Crystal record: CdCo2O3 (I-4m2)

This crystal was modelled from CdZn2O3 (I-4m2; itself made from ZnO by substitution) by replacing Zn by Co.

How was it computed?
PBE: plane-wave DFT (VASP), gave the structure
MACE-MPA-0: machine-learned potential, relaxed for itself

Computing times, on virtual CPUs of a shared server
Method | k-points | One run
PBE (VASP) | 10×10×10 | 2.9 min on 2 CPUs
MACE-MPA-0 | n/a | under 1 s on 1 CPU
One run is the wall time to compute the 6-atom cell from scratch, at fixed geometry with those k-points, plus any analysis of its bands, orbitals and charges, which differs between methods.

The density of states is a broadened average over interpolated bands, and can be 20% or more from the value at the Fermi level itself. PBE often misses the gap of magnetic compounds like this one. Bulk CdCo2O3 was computed with parallel spins. At its relaxed geometry under PBE, the lower of two antiparallel starts ends about 95 meV per magnetic atom lower, so the moment, gap and stability given are not the ground state's.

Where are the atoms?
The crystal is tetragonal (I-4m2). Its primitive cell in extended XYZ format, in Å:
6
Lattice="0 -3.3596 0 -3.3596 0 0 1.6798 -1.6798 -7.0522" pbc="T T T"
O 0 -1.68 -1.474
O -1.68 -3.36 -3.526
O 0 -1.68 -5.578
Co -1.68 -1.68 -2.502
Co 0 -3.36 -4.551
Cd 0 0 0

What does the calculation predict?
Property | PBE | MACE-MPA-0
Formation energy (eV/atom) | −0.750 | n/a
Spin moment per atom (μB) | 1.00 | n/a
Volume per atom (Å³) | 13.27 | 13.67
Bulk modulus (GPa) | n/a | 120
Density of states at E_F (states/eV per atom) | 0.60 | n/a

It has no band gap in PBE, and the states at the Fermi level are mainly Co d. In Quantum ESPRESSO, PBE gives a density of states at E_F of 0.74 states/eV per atom.

What is known of its stability?
At 0 K, MACE-MPA-0 finds no imaginary vibration in a supercell of 24 atoms.